Relaxed structures: Ti2TaCo3

In Ti2TaCo3, one Ti atom in 8 was replaced by Mg, Nb or Hf. All runs used one cell of 24 atoms, in which the atoms and the lattice relaxed.

Ti2TaCo3 (P4/mmm), relaxed in PBEsol:
{"group": "P4/mmm", "cell": {"a": 2.877, "c": 9.355}, "sites": [["Co", "1d", 0.5, 0.5, 0.5], ["Co", "2h", 0.5, 0.5, 0.1938], ["Ta", "1a", 0, 0, 0], ["Ti", "2g", 0, 0, 0.3386]]}

Mg substituting for Ti in Ti2TaCo3 (P4/mmm), 1 in 8, spin-polarized, relaxed in PBEsol:
{"group": "I4mm", "cell": {"a": 5.724, "c": 18.894}, "sites": [["Co", "8c", 0.2441, 0.2441, 0.7521], ["Co", "8c", 0.2454, 0.2454, 0.5942], ["Co", "8c", 0.2492, 0.2492, 0.4039], ["Mg", "2a", 0, 0, 0.1717], ["Ta", "2a", 0, 0, 0.0011], ["Ta", "2a", 0, 0, 0.4998], ["Ta", "4b", 0, 0.5, 0.4995], ["Ti", "2a", 0, 0, 0.3287], ["Ti", "2a", 0, 0, 0.6689], ["Ti", "2a", 0, 0, 0.8313], ["Ti", "4b", 0, 0.5, 0.1689], ["Ti", "4b", 0, 0.5, 0.3304]]}

Mg substituting for Ti in Ti2TaCo3 (P4/mmm), 1 in 8, spin-polarized, relaxed in r2SCAN (doubtful):
{"group": "I4mm", "cell": {"a": 6.024, "c": 18.169}, "sites": [["Co", "8c", 0.2431, 0.2431, 0.7521], ["Co", "8c", 0.2441, 0.2441, 0.5851], ["Co", "8c", 0.25, 0.25, 0.413], ["Mg", "2a", 0, 0, 0.1686], ["Ta", "2a", 0, 0, 0.0016], ["Ta", "2a", 0, 0, 0.4991], ["Ta", "4b", 0, 0.5, 0.4999], ["Ti", "2a", 0, 0, 0.3296], ["Ti", "2a", 0, 0, 0.6684], ["Ti", "2a", 0, 0, 0.832], ["Ti", "4b", 0, 0.5, 0.1684], ["Ti", "4b", 0, 0.5, 0.3316]]}

Nb substituting for Ti in Ti2TaCo3 (P4/mmm), 1 in 8, relaxed in PBEsol:
{"group": "I4mm", "cell": {"a": 5.784, "c": 18.695}, "sites": [["Co", "8c", 0.2448, 0.2448, 0.596], ["Co", "8c", 0.2491, 0.2491, 0.7506], ["Co", "8c", 0.25, 0.25, 0.9033], ["Nb", "2a", 0, 0, 0.1678], ["Ta", "2a", 0, 0, 0.4993], ["Ta", "2a", 0, 0, 0.9992], ["Ta", "4b", 0, 0.5, 0.4998], ["Ti", "2a", 0, 0, 0.3315], ["Ti", "2a", 0, 0, 0.671], ["Ti", "2a", 0, 0, 0.8317], ["Ti", "4b", 0, 0.5, 0.1691], ["Ti", "4b", 0, 0.5, 0.3311]]}

Nb substituting for Ti in Ti2TaCo3 (P4/mmm), 1 in 8, relaxed in r2SCAN:
{"group": "I4mm", "cell": {"a": 5.814, "c": 18.812}, "sites": [["Co", "8c", 0.2457, 0.2457, 0.597], ["Co", "8c", 0.2493, 0.2493, 0.7504], ["Co", "8c", 0.2499, 0.2499, 0.9026], ["Nb", "2a", 0, 0, 0.1681], ["Ta", "2a", 0, 0, 0.4995], ["Ta", "2a", 0, 0, 0.999], ["Ta", "4b", 0, 0.5, 0.4998], ["Ti", "2a", 0, 0, 0.3316], ["Ti", "2a", 0, 0, 0.6707], ["Ti", "2a", 0, 0, 0.8314], ["Ti", "4b", 0, 0.5, 0.1691], ["Ti", "4b", 0, 0.5, 0.3309]]}

Hf substituting for Ti in Ti2TaCo3 (P4/mmm), 1 in 8, spin-polarized, relaxed in PBEsol:
{"group": "I4mm", "cell": {"a": 5.788, "c": 18.796}, "sites": [["Co", "8c", 0.2425, 0.2425, 0.5943], ["Co", "8c", 0.2453, 0.2453, 0.7519], ["Co", "8c", 0.2498, 0.2498, 0.9035], ["Hf", "2a", 0, 0, 0.1695], ["Ta", "2a", 0, 0, 0.4991], ["Ta", "2a", 0, 0, 0.999], ["Ta", "4b", 0, 0.5, 0.4993], ["Ti", "2a", 0, 0, 0.3323], ["Ti", "2a", 0, 0, 0.6706], ["Ti", "2a", 0, 0, 0.8319], ["Ti", "4b", 0, 0.5, 0.1689], ["Ti", "4b", 0, 0.5, 0.3311]]}

Hf substituting for Ti in Ti2TaCo3 (P4/mmm), 1 in 8, spin-polarized, relaxed in r2SCAN (doubtful):
{"group": "I4mm", "cell": {"a": 6.065, "c": 18.197}, "sites": [["Co", "8c", 0.2447, 0.2447, 0.5849], ["Co", "8c", 0.2451, 0.2451, 0.7517], ["Co", "8c", 0.2495, 0.2495, 0.4133], ["Hf", "2a", 0, 0, 0.1681], ["Ta", "2a", 0, 0, 0.4989], ["Ta", "2a", 0, 0, 0.9989], ["Ta", "4b", 0, 0.5, 0.4996], ["Ti", "2a", 0, 0, 0.3332], ["Ti", "2a", 0, 0, 0.6683], ["Ti", "2a", 0, 0, 0.8332], ["Ti", "4b", 0, 0.5, 0.168], ["Ti", "4b", 0, 0.5, 0.3323]]}
